Relaxed structures: Y3TiCo8

Hydrostatic pressure was applied to Y3TiCo8. The atoms and the lattice relaxed at each pressure.

Y3TiCo8 (R3m), at 2.5 GPa, spin-polarized, relaxed in r2SCAN (VASP) (doubtful):
{"group": "R3m", "cell": {"a": 4.968, "c": 24.194}, "sites": [["Co", "3a", 0, 0, 0.3138], ["Co", "3a", 0, 0, 0.8137], ["Co", "9b", 0.0047, 0.5023, 0.567], ["Co", "9b", 0.1688, 0.3377, 0.3947], ["Ti", "3a", 0, 0, 0.6278], ["Y", "3a", 0, 0, 0.0005], ["Y", "3a", 0, 0, 0.1272], ["Y", "3a", 0, 0, 0.5038]]}

Y3TiCo8 (R3m), at 2.5 GPa, spin-polarized, relaxed in PBEsol (VASP):
{"group": "R3m", "cell": {"a": 4.843, "c": 23.739}, "sites": [["Co", "3a", 0, 0, 0.1859], ["Co", "3a", 0, 0, 0.6863], ["Co", "9b", 0.0042, 0.5021, 0.9388], ["Co", "9b", 0.1675, 0.335, 0.7662], ["Ti", "3a", 0, 0, 0.372], ["Y", "3a", 0, 0, 0.4957], ["Y", "3a", 0, 0, 0.8736], ["Y", "3a", 0, 0, 0.9998]]}

Y3TiCo8 (R3m), at 5 GPa, spin-polarized, relaxed in r2SCAN (VASP) (doubtful):
{"group": "R3m", "cell": {"a": 4.937, "c": 24.084}, "sites": [["Co", "3a", 0, 0, 0.1862], ["Co", "3a", 0, 0, 0.6861], ["Co", "9b", 0.0041, 0.502, 0.9385], ["Co", "9b", 0.1687, 0.3375, 0.7664], ["Ti", "3a", 0, 0, 0.3724], ["Y", "3a", 0, 0, 0.4962], ["Y", "3a", 0, 0, 0.8729], ["Y", "3a", 0, 0, 0.9994]]}

Y3TiCo8 (R3m), at 5 GPa, spin-polarized, relaxed in PBEsol (VASP):
{"group": "R3m", "cell": {"a": 4.82, "c": 23.633}, "sites": [["Co", "3a", 0, 0, 0.1859], ["Co", "3a", 0, 0, 0.6863], ["Co", "9b", 0.004, 0.502, 0.9387], ["Co", "9b", 0.1675, 0.3351, 0.7662], ["Ti", "3a", 0, 0, 0.3721], ["Y", "3a", 0, 0, 0.4959], ["Y", "3a", 0, 0, 0.8735], ["Y", "3a", 0, 0, 0.9997]]}
